Relaxed structures: SnSi9

In SnSi9, every Sn atom was replaced by C, Ge or Pb. Each began in the structure of SnSi9, and the atoms and the lattice relaxed within its symmetry.

GeSi9 (I-4m2), held on the lattice of SnSi9, relaxed in PBEsol (VASP) (doubtful):
{"group": "I-4m2", "cell": {"a": 3.918, "c": 27.747}, "sites": [["Ge", "2b", 0, 0, 0.5], ["Si", "2c", 0, 0.5, 0.25], ["Si", "4e", 0, 0, 0.101], ["Si", "4e", 0, 0, 0.2997], ["Si", "4f", 0, 0.5, 0.0515], ["Si", "4f", 0, 0.5, 0.6507]]}
